Relaxed structures: Ga4N3As

In Ga4N3As, every Ga atom was replaced by Al or In. Each began in the structure of Ga4N3As, and the atoms and the lattice relaxed within its symmetry.

Ga4N3As (Pmm2), relaxed in r2SCAN:
{"group": "Pmm2", "cell": {"a": 3.371, "b": 6.851, "c": 4.731}, "sites": [["As", "1d", 0.5, 0.5, 0.2524], ["Ga", "1a", 0, 0, 0.0223], ["Ga", "1b", 0, 0.5, 0.9151], ["Ga", "2h", 0.5, 0.2143, 0.5258], ["N", "1c", 0.5, 0, 0.2542], ["N", "2g", 0, 0.2261, 0.7523]]}

Ga4N3As (Pmm2), relaxed in PBEsol:
{"group": "Pmm2", "cell": {"a": 3.321, "b": 6.885, "c": 4.76}, "sites": [["As", "1d", 0.5, 0.5, 0.2565], ["Ga", "1a", 0, 0, 0.0225], ["Ga", "1b", 0, 0.5, 0.9049], ["Ga", "2h", 0.5, 0.2125, 0.5265], ["N", "1c", 0.5, 0, 0.2551], ["N", "2g", 0, 0.2246, 0.754]]}

Al4N3As (Pmm2), relaxed in r2SCAN:
{"group": "Pmm2", "cell": {"a": 3.233, "b": 6.831, "c": 4.578}, "sites": [["Al", "1a", 0, 0, 0.0246], ["Al", "1b", 0, 0.5, 0.8789], ["Al", "2h", 0.5, 0.2076, 0.5327], ["As", "1d", 0.5, 0.5, 0.26], ["N", "1c", 0.5, 0, 0.2597], ["N", "2g", 0, 0.2208, 0.7557]]}

Al4N3As (Pmm2), relaxed in PBEsol:
{"group": "Pmm2", "cell": {"a": 3.213, "b": 6.867, "c": 4.577}, "sites": [["Al", "1a", 0, 0, 0.0255], ["Al", "1b", 0, 0.5, 0.8689], ["Al", "2h", 0.5, 0.2064, 0.5336], ["As", "1d", 0.5, 0.5, 0.2622], ["N", "1c", 0.5, 0, 0.2602], ["N", "2g", 0, 0.2198, 0.7579]]}

Al4N3As (Pmm2), held on the lattice of Ga4N3As, relaxed in r2SCAN:
{"group": "Pmm2", "cell": {"a": 3.371, "b": 6.851, "c": 4.731}, "sites": [["Al", "1a", 0, 0, 0.0229], ["Al", "1b", 0, 0.5, 0.8998], ["Al", "2h", 0.5, 0.2095, 0.5307], ["As", "1d", 0.5, 0.5, 0.2536], ["N", "1c", 0.5, 0, 0.2594], ["N", "2g", 0, 0.2235, 0.7515]]}

Al4N3As (Pmm2), held on the lattice of Ga4N3As, relaxed in PBEsol:
{"group": "Pmm2", "cell": {"a": 3.321, "b": 6.886, "c": 4.76}, "sites": [["Al", "1a", 0, 0, 0.0243], ["Al", "1b", 0, 0.5, 0.8869], ["Al", "2h", 0.5, 0.2076, 0.5326], ["As", "1d", 0.5, 0.5, 0.2572], ["N", "1c", 0.5, 0, 0.2598], ["N", "2g", 0, 0.2216, 0.7533]]}
